Relaxed structures: Ru4RhAl5

In Ru4RhAl5, every Ru atom was replaced by W or Ir. Each began in the structure of Ru4RhAl5, and the atoms and the lattice relaxed within its symmetry.

Ru4RhAl5 (P4/m), relaxed in SG4 (VASP):
{"group": "P4/m", "cell": {"a": 6.66, "c": 2.966}, "sites": [["Al", "1c", 0.5, 0.5, 0], ["Al", "4j", 0.1004, 0.6979, 0], ["Rh", "1b", 0, 0, 0.5], ["Ru", "4k", 0.1997, 0.3992, 0.5]]}

Ru4RhAl5 (P4/m), relaxed in r2SCAN+SOC (our DFT code):
{"group": "P4/m", "cell": {"a": 6.674, "c": 2.973}, "sites": [["Al", "1c", 0.5, 0.5, 0], ["Al", "4j", 0.1004, 0.6973, 0], ["Rh", "1b", 0, 0, 0.5], ["Ru", "4k", 0.1998, 0.3985, 0.5]]}

W4RhAl5 (P4/m), unstable to distortion according to a learned potential, relaxed in PBEsol (our DFT code):
{"group": "P4/m", "cell": {"a": 7.229, "c": 2.816}, "sites": [["Al", "1c", 0.5, 0.5, 0], ["Al", "4j", 0.1175, 0.7382, 0], ["Rh", "1b", 0, 0, 0.5], ["W", "4k", 0.1754, 0.4274, 0.5]]}

W4RhAl5 (P4/m), unstable to distortion according to a learned potential, relaxed in SG4 (VASP):
{"group": "P4/m", "cell": {"a": 7.229, "c": 2.819}, "sites": [["Al", "1c", 0.5, 0.5, 0], ["Al", "4j", 0.117, 0.7379, 0], ["Rh", "1b", 0, 0, 0.5], ["W", "4k", 0.1758, 0.427, 0.5]]}

W4RhAl5 (P4/m), unstable to distortion according to a learned potential, relaxed in r2SCAN+SOC (our DFT code):
{"group": "P4/m", "cell": {"a": 7.241, "c": 2.826}, "sites": [["Al", "1c", 0.5, 0.5, 0], ["Al", "4j", 0.1171, 0.7388, 0], ["Rh", "1b", 0, 0, 0.5], ["W", "4k", 0.1759, 0.4275, 0.5]]}

Ir4RhAl5 (P4/m), relaxed in PBEsol (our DFT code):
{"group": "P4/m", "cell": {"a": 6.688, "c": 2.976}, "sites": [["Al", "1c", 0.5, 0.5, 0], ["Al", "4j", 0.0999, 0.7028, 0], ["Ir", "4k", 0.1993, 0.4016, 0.5], ["Rh", "1b", 0, 0, 0.5]]}

Ir4RhAl5 (P4/m), relaxed in SG4 (VASP):
{"group": "P4/m", "cell": {"a": 6.686, "c": 2.976}, "sites": [["Al", "1c", 0.5, 0.5, 0], ["Al", "4j", 0.0999, 0.7028, 0], ["Ir", "4k", 0.1994, 0.4015, 0.5], ["Rh", "1b", 0, 0, 0.5]]}

Ir4RhAl5 (P4/m), relaxed in r2SCAN+SOC (our DFT code):
{"group": "P4/m", "cell": {"a": 6.693, "c": 2.983}, "sites": [["Al", "1c", 0.5, 0.5, 0], ["Al", "4j", 0.0999, 0.7026, 0], ["Ir", "4k", 0.1994, 0.4014, 0.5], ["Rh", "1b", 0, 0, 0.5]]}

W4RhAl5 (P4/m), held on the lattice of Ru4RhAl5, relaxed in r2SCAN (our DFT code):
{"group": "P4/m", "cell": {"a": 6.673, "c": 2.973}, "sites": [["Al", "1c", 0.5, 0.5, 0], ["Al", "4j", 0.1178, 0.7342, 0], ["Rh", "1b", 0, 0, 0.5], ["W", "4k", 0.1743, 0.4245, 0.5]]}

W4RhAl5 (P4/m), held on the lattice of Ru4RhAl5, relaxed in PBEsol (our DFT code):
{"group": "P4/m", "cell": {"a": 6.661, "c": 2.966}, "sites": [["Al", "1c", 0.5, 0.5, 0], ["Al", "4j", 0.1171, 0.7334, 0], ["Rh", "1b", 0, 0, 0.5], ["W", "4k", 0.1752, 0.424, 0.5]]}

W4RhAl5 (P4/m), held on the lattice of Ru4RhAl5, relaxed in SG4 (VASP):
{"group": "P4/m", "cell": {"a": 6.66, "c": 2.965}, "sites": [["Al", "1c", 0.5, 0.5, 0], ["Al", "4j", 0.1164, 0.733, 0], ["Rh", "1b", 0, 0, 0.5], ["W", "4k", 0.176, 0.4237, 0.5]]}

W4RhAl5 (P4/m), held on the lattice of Ru4RhAl5, relaxed in r2SCAN+SOC (our DFT code):
{"group": "P4/m", "cell": {"a": 6.674, "c": 2.973}, "sites": [["Al", "1c", 0.5, 0.5, 0], ["Al", "4j", 0.1173, 0.7337, 0], ["Rh", "1b", 0, 0, 0.5], ["W", "4k", 0.1749, 0.424, 0.5]]}
